Orthorhombic Zr3Pt3Zn2Ga from first principles

Zr3Pt3Zn2Ga was built from ZrCoGa (P-62m) by replacing Co by Fe, then replacing Fe by Pt, then replacing 66.7% of the Ga by Zn in an ordered pattern.

How was it computed?
VASP relaxed the cell in r2SCAN, with PBE PAW potentials (Zn, Ga_d, Zr_sv, Pt), a 450 eV cutoff, Gaussian smearing of 0.1 eV. That geometry also served for SG4 (VASP). A copy was also relaxed with PBEsol (VASP) and the machine-learned potential PET-MAD-S 1.6.

Computing times, on virtual CPUs of a shared AMD EPYC server
Method | k-points | One run
r2SCAN (VASP) | 6×6×10 | not given
r2SCAN (GPAW) | 6×6×10 | 12 min on 8 CPUs
PBEsol (VASP) | 6×6×10 | not given
SG4 (VASP) | 6×6×10 | not given
PET-MAD-S 1.6 | n/a | under 1 s on 1 CPU
One run is the wall time to compute the 9-atom cell from scratch, at fixed geometry with those k-points, plus any analysis of its bands, orbitals and charges, which differs between methods.

SG4 is a GGA for solids, built on the semiclassical atom's expansion to fourth order. The density of states is a broadened average over interpolated bands, and can be 20% or more from the value at the Fermi level itself.

Where are the atoms?
data_Zr3Pt3Zn2Ga
_symmetry_space_group_name_H-M 'Amm2'
_symmetry_Int_Tables_number 38
_cell_length_a 3.548
_cell_length_b 12.414
_cell_length_c 7.143
_cell_angle_alpha 90
_cell_angle_beta 90
_cell_angle_gamma 90
loop_
_atom_site_label
_atom_site_fract_x
_atom_site_fract_y
_atom_site_fract_z
Pt1 0 0 0.0041
Pt2 0.5 0.1653 0.4983
Zn1 0.5 0.3666 0.367
Ga1 0.5 0 0.2632
Zr1 0 0.2014 0.1974
Zr2 0 0 0.6071

What does the calculation predict?
Method | Formation energy (eV/atom) | Volume per atom (Å³) | Bulk modulus (GPa) | Density of states within 0.4 eV of E_F (states/eV per atom)
r2SCAN | −0.968 | 17.48 | n/a | 0.52
PBEsol | −0.889 | 17.10 | n/a | 0.56
PET-MAD-S 1.6 | −0.984 | 17.41 | 154 | n/a
SG4 | n/a | n/a | n/a | 0.57

It has no band gap in r2SCAN, and the states at the Fermi level are mainly Zr d and Pt d.

What is known of its stability?
At 0 K, PET-MAD-S 1.6 finds no imaginary vibration in a supercell of 36 atoms.